Relaxed structures: Ta2VFe3

In Ta2VFe3, a fraction x of the Fe atoms was replaced by Co. Every composition used one cell of 6 atoms with 3 of these sites, and the atoms and the lattice relaxed.

Ta2VFe2Co (C2/m), spin-polarized, relaxed in PBEsol (doubtful: two programs disagree under PBEsol):
{"group": "C2/m", "cell": {"a": 7.992, "b": 4.832, "c": 4.73, "beta": 122.73}, "sites": [["Co", "2c", 0, 0, 0.5], ["Fe", "4e", 0.25, 0.25, 0], ["Ta", "4i", 0.1247, 0.5, 0.3694], ["V", "2a", 0, 0, 0]]}

Ta2VFeCo2 (C2/m), relaxed in HSE06:
{"group": "C2/m", "cell": {"a": 7.899, "b": 4.898, "c": 4.639, "beta": 120.89}, "sites": [["Co", "4e", 0.25, 0.25, 0], ["Fe", "2c", 0, 0, 0.5], ["Ta", "4i", 0.1292, 0.5, 0.3799], ["V", "2a", 0, 0, 0]]}

Ta2VCo3 (R-3m), relaxed in PBEsol (doubtful: two programs disagree under PBEsol):
{"group": "R-3m", "cell": {"a": 4.837, "c": 11.325}, "sites": [["Co", "9d", 0, 0.5, 0.5], ["Ta", "6c", 0, 0, 0.3734], ["V", "3a", 0, 0, 0]]}

Ta2VCo3 (R-3m), relaxed in HSE06:
{"group": "R-3m", "cell": {"a": 4.891, "c": 11.139}, "sites": [["Co", "9d", 0, 0.5, 0.5], ["Ta", "6c", 0, 0, 0.3754], ["V", "3a", 0, 0, 0]]}

Ta2VCo3 (R-3m), relaxed in HSE12s:
{"group": "R-3m", "cell": {"a": 4.889, "c": 11.125}, "sites": [["Co", "9d", 0, 0.5, 0.5], ["Ta", "6c", 0, 0, 0.3777], ["V", "3a", 0, 0, 0]]}
